Relaxed structures: Sr3SeTe2

Films of Sr3SeTe2 with (001) faces were cut to different thicknesses. Each has the bulk's composition, and bare surfaces. Indices refer to the conventional cell of the ordered crystal (Immm). On the cubic axes of the simpler crystal in which Se and Te aren't told apart, (001) is of the type {110}. The in-plane lattice was held at the bulk's, and all atoms relaxed.

Sr3SeTe2 (Immm), relaxed in HSE06 (VASP):
{"group": "Immm", "cell": {"a": 4.621, "b": 6.576, "c": 13.928}, "sites": [["Se", "2d", 0, 0.5, 0], ["Sr", "2a", 0, 0, 0], ["Sr", "4i", 0, 0, 0.3439], ["Te", "4j", 0, 0.5, 0.331]]}

The (001) surface of Sr3SeTe2 (Immm), 6.9 Å film, relaxed in HSE06 (VASP):
6
Lattice="6.5764 0 0 0 4.6206 0 0 0 17.6614" pbc="T T F"
Te 3.288 0 6.441
Sr 0 0 6.788
Se 0 2.31 8.831
Sr 3.288 2.31 8.831
Sr 0 0 10.874
Te 3.288 0 11.221

The (001) surface of Sr3SeTe2 (Immm), 6.9 Å film, relaxed in PBEsol (GPAW):
6
Lattice="6.4932 0 0 0 4.5627 0 0 0 17.6614" pbc="T T F"
Te 3.247 0 6.458
Sr 0 0 6.798
Se 0 2.281 8.831
Sr 3.247 2.281 8.831
Sr 0 0 10.863
Te 3.247 0 11.204

The (001) surface of Sr3SeTe2 (Immm), 6.9 Å film, relaxed in r2SCAN (VASP):
6
Lattice="6.5881 0 0 0 4.6296 0 0 0 17.6614" pbc="T T F"
Te 3.294 0 6.438
Sr 0 0 6.78
Se 0 2.315 8.831
Sr 3.294 2.315 8.831
Sr 0 0 10.882
Te 3.294 0 11.223

The (001) surface of Sr3SeTe2 (Immm), 13.8 Å film, relaxed in HSE06 (VASP):
12
Lattice="6.5764 0 0 0 4.6206 0 0 0 24.5399" pbc="T T F"
Te 3.288 0 6.365
Sr 0 0 6.803
Sr 3.288 2.31 8.664
Se 0 2.31 8.782
Sr 0 0 11.042
Te 3.288 0 11.109
Te 0 2.31 13.431
Sr 3.288 2.31 13.498
Se 3.288 0 15.758
Sr 0 0 15.876
Sr 3.288 2.31 17.737
Te 0 2.31 18.175

The (001) surface of Sr3SeTe2 (Immm), 13.8 Å film, relaxed in PBEsol (GPAW):
12
Lattice="6.4932 0 0 0 4.5627 0 0 0 24.5399" pbc="T T F"
Te 3.247 0 6.425
Sr 0 0 6.851
Sr 3.247 2.281 8.715
Se 0 2.281 8.826
Sr 0 0 11.05
Te 3.247 0 11.127
Te 0 2.281 13.413
Sr 3.247 2.281 13.49
Se 3.247 0 15.714
Sr 0 0 15.825
Sr 3.247 2.281 17.689
Te 0 2.281 18.115

The (001) surface of Sr3SeTe2 (Immm), 13.8 Å film, relaxed in r2SCAN (VASP):
12
Lattice="6.5881 0 0 0 4.6296 0 0 0 24.5399" pbc="T T F"
Te 3.294 0 6.379
Sr 0 0 6.809
Sr 3.294 2.315 8.677
Se 0 2.315 8.793
Sr 0 0 11.042
Te 3.294 0 11.113
Te 0 2.315 13.427
Sr 3.294 2.315 13.498
Se 3.294 0 15.747
Sr 0 0 15.862
Sr 3.294 2.315 17.731
Te 0 2.315 18.161

The (001) surface of Sr3SeTe2 (Immm), 20.6 Å film, relaxed in HSE06 (VASP):
18
Lattice="6.5764 0 0 0 4.6206 0 0 0 31.4184" pbc="T T F"
Te 3.288 0 6.331
Sr 0 0 6.752
Sr 3.288 2.31 8.637
Se 0 2.31 8.733
Sr 0 0 10.969
Te 3.288 0 11.082
Te 0 2.31 13.362
Sr 3.288 2.31 13.516
Sr 0 0 15.709
Se 3.288 0 15.709
Sr 3.288 2.31 17.902
Te 0 2.31 18.056
Te 3.288 0 20.337
Sr 0 0 20.45
Se 0 2.31 22.685
Sr 3.288 2.31 22.781
Sr 0 0 24.667
Te 3.288 0 25.087

The (001) surface of Sr3SeTe2 (Immm), 20.6 Å film, relaxed in PBEsol (GPAW):
18
Lattice="6.4932 0 0 0 4.5627 0 0 0 31.4184" pbc="T T F"
Te 3.247 0 6.425
Sr 0 0 6.834
Sr 3.247 2.281 8.722
Se 0 2.281 8.812
Sr 0 0 11.015
Te 3.247 0 11.136
Te 0 2.281 13.382
Sr 3.247 2.281 13.541
Sr 0 0 15.709
Se 3.247 0 15.709
Sr 3.247 2.281 17.877
Te 0 2.281 18.037
Te 3.247 0 20.282
Sr 0 0 20.403
Se 0 2.281 22.606
Sr 3.247 2.281 22.696
Sr 0 0 24.584
Te 3.247 0 24.993

The (001) surface of Sr3SeTe2 (Immm), 20.6 Å film, relaxed in r2SCAN (VASP):
18
Lattice="6.5881 0 0 0 4.6296 0 0 0 31.4184" pbc="T T F"
Te 3.294 0 6.317
Sr 0 0 6.731
Sr 3.294 2.315 8.628
Se 0 2.315 8.722
Sr 0 0 10.959
Te 3.294 0 11.073
Te 0 2.315 13.358
Sr 3.294 2.315 13.512
Sr 0 0 15.709
Se 3.294 0 15.709
Sr 3.294 2.315 17.906
Te 0 2.315 18.06
Te 3.294 0 20.345
Sr 0 0 20.459
Se 0 2.315 22.696
Sr 3.294 2.315 22.791
Sr 0 0 24.687
Te 3.294 0 25.101
